Relaxed structures: Zn3SSeTe

One point defect at a time was put into Zn3SSeTe: Zn vacancy (next to 1 S and 3 Se); S interstitial. The perfect cell has 36 atoms. Its lattice was held, and the atoms relaxed.

A neutral Zn vacancy (next to 1 S and 3 Se) in Zn3SSeTe (P3m1), 36-atom cell, spin-polarized, relaxed in r2SCAN:
{"group": "P31m", "cell": {"a": 7.015, "c": 19.873}, "sites": [["S", "1a", 0, 0, 0.7011], ["S", "2b", "1/3", "2/3", 0.7004], ["S", "3c", 0, 0.6658, 0.5498], ["Se", "3c", 0, 0.3272, 0.8552], ["Se", "3c", 0, 0.3334, 0.3926], ["Te", "1a", 0, 0, 0.0323], ["Te", "2b", "1/3", "2/3", 0.0334], ["Te", "3c", 0, 0.6674, 0.2192], ["Zn", "1a", 0, 0, 0.1631], ["Zn", "2b", "1/3", "2/3", 0.1644], ["Zn", "2b", "1/3", "2/3", 0.8184], ["Zn", "3c", 0, 0.3327, 0.5195], ["Zn", "3c", 0, 0.3357, 0.973], ["Zn", "3c", 0, 0.6668, 0.3545], ["Zn", "3c", 0, 0.6764, 0.6705]]}

A neutral Zn vacancy (next to 1 S and 3 Se) in Zn3SSeTe (P3m1), 36-atom cell, spin-polarized, relaxed in PBEsol:
{"group": "P31m", "cell": {"a": 6.966, "c": 19.747}, "sites": [["S", "1a", 0, 0, 0.2969], ["S", "2b", "1/3", "2/3", 0.2994], ["S", "3c", 0, 0.666, 0.4498], ["Se", "3c", 0, 0.3208, 0.146], ["Se", "3c", 0, 0.3333, 0.6071], ["Te", "1a", 0, 0, 0.9676], ["Te", "2b", "1/3", "2/3", 0.9672], ["Te", "3c", 0, 0.6671, 0.7806], ["Zn", "1a", 0, 0, 0.8369], ["Zn", "2b", "1/3", "2/3", 0.181], ["Zn", "2b", "1/3", "2/3", 0.8362], ["Zn", "3c", 0, 0.3327, 0.4801], ["Zn", "3c", 0, 0.3352, 0.0279], ["Zn", "3c", 0, 0.6667, 0.6457], ["Zn", "3c", 0, 0.6767, 0.329]]}

A neutral S interstitial in Zn3SSeTe (P3m1), 36-atom cell, relaxed in r2SCAN:
37
Lattice="6.0751 3.5075 0 0 7.015 0 0 0 19.8732" pbc="T T T"
Zn 2.045 3.55 0.343
Zn 0.022 0.053 0.365
Zn 4.086 7.06 0.353
Se 2.082 3.489 2.774
Se 0.074 7.048 2.799
Se 4.13 7.026 2.793
Zn 2.098 5.823 3.5
Zn 4.134 9.375 3.542
Zn 0.063 2.36 3.631
S 2.123 5.788 5.811
S 4.162 9.373 5.87
S 0.098 2.351 5.986
Zn 2.149 8.181 6.381
Zn 0.109 4.736 6.597
Zn 4.118 4.655 6.564
S 2.386 7.467 8.552
S 4.008 4.66 8.92
S 6.068 8.392 8.95
Zn 4.373 6.921 9.644
S 1.405 1.731 9.813
Zn 1.969 4.017 9.816
Zn 5.718 3.499 9.905
Se 4.032 7.122 12.068
Se 5.885 3.576 12.311
Se 1.936 3.816 12.266
Zn 1.935 1.345 12.565
Zn 3.963 4.883 13.094
Zn 5.935 8.292 13.11
Te 2.007 1.264 15.372
Te 4.019 4.789 15.674
Te 6.034 8.269 15.685
Zn 0.06 2.376 16.593
Zn 3.943 2.398 16.596
Zn 1.989 6.032 16.597
Te 0.031 2.378 19.19
Te 4.068 2.386 19.2
Te 2.044 5.908 19.206

A neutral S interstitial in Zn3SSeTe (P3m1), 36-atom cell, relaxed in PBEsol:
37
Lattice="6.0327 3.483 0 0 6.966 0 0 0 19.7471" pbc="T T T"
Zn 2.029 3.527 0.342
Zn 0.021 0.054 0.366
Zn 4.058 7.011 0.351
Se 2.065 3.47 2.761
Se 0.069 6.999 2.786
Se 4.102 6.978 2.778
Zn 2.082 5.79 3.484
Zn 4.098 9.309 3.529
Zn 0.064 2.344 3.613
S 2.108 5.758 5.788
S 4.124 9.307 5.847
S 0.097 2.338 5.952
Zn 2.13 8.126 6.37
Zn 4.091 4.629 6.515
Zn 0.105 4.701 6.548
S 2.325 7.369 8.53
S 3.995 4.637 8.853
S 6.023 8.323 8.882
Zn 4.35 6.866 9.577
S 1.414 1.736 9.813
Zn 5.678 3.46 9.84
Zn 1.967 4.015 9.751
Se 4.017 7.067 11.988
Se 5.844 3.545 12.232
Se 1.92 3.807 12.187
Zn 1.928 1.34 12.393
Zn 3.942 4.85 13.019
Zn 5.888 8.234 13.045
Te 1.997 1.25 15.216
Te 3.992 4.751 15.582
Te 5.993 8.207 15.601
Zn 0.082 2.342 16.479
Zn 3.895 2.367 16.486
Zn 1.977 6.009 16.487
Te 0.031 2.36 19.06
Te 4.038 2.37 19.072
Te 2.029 5.869 19.078
